Crystal record: Na3V3CrO8 (C2/m)

The starting structure is that of Li3CoNi3O8 (R-3m), with Co replaced by Cr, Li replaced by Na, and Ni replaced by V.

Method
VASP relaxed the atoms and the lattice in PBE+U, with PBE PAW potentials (O, Na_pv, V_pv, Cr_pv), a 520 eV cutoff, Gaussian smearing of 0.05 eV, U = 3.25 eV on V d, U = 3.7 eV on Cr d and 5×5×5 k-points along the computed cell's own vectors. r2SCAN was run once at that geometry, with no U, from the same starting spins. Its potential for Cr has the 3p shell in the core. The spins are collinear and spin–orbit coupling is left out, so no moment has an orbital part. An atom's moment is the part within a sphere round it, so the atoms' moments needn't add up to the cell's. In a test, such moments on V to Ni lay typically 0.2 to 0.4 μB from measured ordered moments. In a test, a search of spin orders like the one below ended with antiparallel spins for three in four known antiferromagnets, and with parallel ones for seven in eight ferromagnets.

Computing times, on virtual CPUs of a shared server
Method | k-points | Work | Runs | Total CPU time
PBE+U (VASP) | 5×5×5 | 1 cell of 15 atoms, relaxed | 9 | 3.1 h
r2SCAN (VASP) | 5×5×5 | 1 cell of 15 atoms, fixed geometry | 1 | 56 min
A total includes any relaxation, mostly from another method's geometry, and further runs for band edges, spin states, other properties or references, whose cells and meshes can differ.

A machine-learned potential finds that the relaxed structure, once disturbed, distorts and gains about 9 meV per atom or more. The PBE+U formation energy is against the pure elements, each relaxed by the same method but with no U on V or Cr. It includes the fitted corrections of Wang et al. (2021) that the Materials Project uses: −0.687 eV for each O, −1.700 eV for each V and −1.999 eV for each Cr. In a test on known compounds, such values lay typically 0.05 eV per atom from measured enthalpies, and over 0.18 in one case of ten. It doesn't show whether the crystal is stable against other compounds.

Structure
The crystal is monoclinic, C2/m (No. 12), with a = 10.486 Å, b = 5.960 Å, c = 6.529 Å, β = 122.4°. These and the sites are of the conventional cell, and the computed one has 15 atoms.

Element | Site | Position | Spin moment in PBE+U (μB) | Spin moment in r2SCAN (μB)
O | 4i | 0.2309, 0, 0.1922 | 0.01 | 0.01
O | 8j | 0.4784, 0.2521, 0.1897 | 0.00 | 0.01
O | 4i | 0.7385, 0, 0.2049 | 0.02 | 0.00
Na | 4f | 1/4, 1/4, 1/2 | 0.00 | 0.00
Na | 2c | 0, 0, 1/2 | 0.00 | 0.00
V | 4e | 1/4, 1/4, 0 | −1.43 | −1.38
V | 2b | 0, 1/2, 0 | 1.85 | 1.71
Cr | 2a | 0, 0, 0 | 2.91 | 2.82

Results
Net spin moment of the 15-atom cell: PBE+U gives 2.00 μB, r2SCAN gives 1.85 μB
Formation energy: PBE+U gives −2.345 eV/atom
Volume: PBE+U gives 11.48 Å³ per atom

In PBE+U the state given has antiparallel spins that don't cancel, and a gap at the computed k-points. Its spins started with sizes of 3 μB on V and 4 μB on Cr. The crystal was first relaxed from a start with parallel spins, and two other patterns of signs were then tried at that geometry. The lower lay 23 meV per atom of Cr or V below the first state, so it was relaxed in its turn and is the one given. The first had parallel spins, with a net moment of 8.00 μB for this cell. An order that wasn't tried may lie lower. The relaxation kept the symmetry of the atoms and their starting spins. Any distortions of under 0.02 Å were then averaged out. The crystal started in the space group R-3m and ended in C2/m. That change may belong to this one state at 0 K, and need not be seen in a sample.